Relaxed structures: WSiC2

Biaxial strain was applied to WSiC2 in the (10-10) plane. Positive strain is tensile. Indices refer to the conventional cell of the ordered crystal (P63mc). The atoms and the rest of the lattice relaxed, so that the only stress is the imposed one.

WSiC2 (P63mc), -1.2% biaxial strain in the (10-10) plane, relaxed in PBE (GPAW):
{"group": "Cmc2_1", "cell": {"a": 3.069, "b": 5.429, "c": 11.147}, "sites": [["C", "4a", 0, 0.0017, 0.0094], ["C", "4a", 0, 0.3325, 0.7339], ["Si", "4a", 0, 0.3296, 0.5598], ["W", "4a", 0, 0.0042, 0.8209]]}

WSiC2 (P63mc), -2.4% biaxial strain in the (10-10) plane, relaxed in PBE (GPAW):
{"group": "Cmc2_1", "cell": {"a": 3.032, "b": 5.481, "c": 11.011}, "sites": [["C", "4a", 0, 0.0033, 0.0099], ["C", "4a", 0, 0.3323, 0.7339], ["Si", "4a", 0, 0.3257, 0.5596], ["W", "4a", 0, 0.0091, 0.8206]]}

WSiC2 (P63mc), -3.6% biaxial strain in the (10-10) plane, relaxed in PBE (GPAW):
{"group": "Cmc2_1", "cell": {"a": 2.995, "b": 5.545, "c": 10.876}, "sites": [["C", "4a", 0, 0.0046, 0.0105], ["C", "4a", 0, 0.3317, 0.7341], ["Si", "4a", 0, 0.322, 0.5593], ["W", "4a", 0, 0.0139, 0.8201]]}

WSiC2 (P63mc), -3.6% biaxial strain in the (10-10) plane, other dimensions held, relaxed in PBE (GPAW):
{"group": "Cmc2_1", "cell": {"a": 2.995, "b": 5.381, "c": 10.876}, "sites": [["C", "4a", 0, 0.0029, 0.0105], ["C", "4a", 0, 0.3336, 0.7327], ["Si", "4a", 0, 0.3261, 0.5595], ["W", "4a", 0, 0.0089, 0.8213]]}
